Crystal record: Ta2Si3C5 (Cm)

Ta2Si3C5 was built from Ti2Si3C5 (Cm; itself made from SiC by substitution) by replacing Ti by Ta.

How was it computed?
We optimised the atoms and lattice with plane-wave r2SCAN in VASP, keeping the symmetry. For comparison we relaxed it with PBEsol (VASP) and the machine-learned potential PET-OMat-S.

Computing times, on virtual CPUs of a shared AMD EPYC server
Method | k-points | One run
r2SCAN (VASP) | 10×10×10 | 4.4 min on 8 CPUs
PBEsol (VASP) | 10×10×10 | 2.7 min on 6 CPUs
r2SCAN+rVV10 (VASP) | 10×10×10 | 9.4 min on 4 CPUs
TASK (VASP) | 10×10×10 | 5.7 min on 4 CPUs
HSE06 (VASP) | 6×6×6 | 98 min on 16 CPUs
PET-OMat-S | n/a | under 1 s on 1 CPU
One run is the wall time to compute the 10-atom cell from scratch, at fixed geometry with those k-points, plus any analysis of its bands, orbitals and charges, which differs between methods.

The formation energy's elemental references include diamond-cubic C. The density of states is a broadened average over interpolated bands, and can be 20% or more from the value at the Fermi level itself.

Where are the atoms?
The crystal is monoclinic (Cm). Its primitive cell in fractional coordinates:
a, b, c = 3.191, 5.485, 7.362 Å; α, β, γ = 76.57°, 102.52°, 106.91°
C 0.9997 0.0204 0.979
C 0.5891 0.7536 0.4246
C 0.2062 0.6087 0.8038
C 0.7842 0.3919 0.1765
C 0.4132 0.2056 0.6208
Si 0.4027 0.956 0.8494
Si 0.6069 0.5448 0.669
Si 0.1973 0.3575 0.0371
Ta 0.7956 0.1475 0.4438
Ta 0.0049 0.764 0.2459

What does the calculation predict?
Property | r2SCAN | PBEsol | PET-OMat-S
Formation energy (eV/atom) | −0.036 | 0.067 | 0.032
Volume per atom (Å³) | 11.84 | 11.75 | 11.94
Bulk modulus (GPa) | n/a | n/a | 193
Density of states within 0.4 eV of E_F (states/eV per atom) | 0.35 | 0.36 | n/a

It has no band gap in r2SCAN, and the states at the Fermi level are mainly Ta d.

What is known of its stability?
At 0 K, PET-OMat-S finds no imaginary vibration in a supercell of 80 atoms.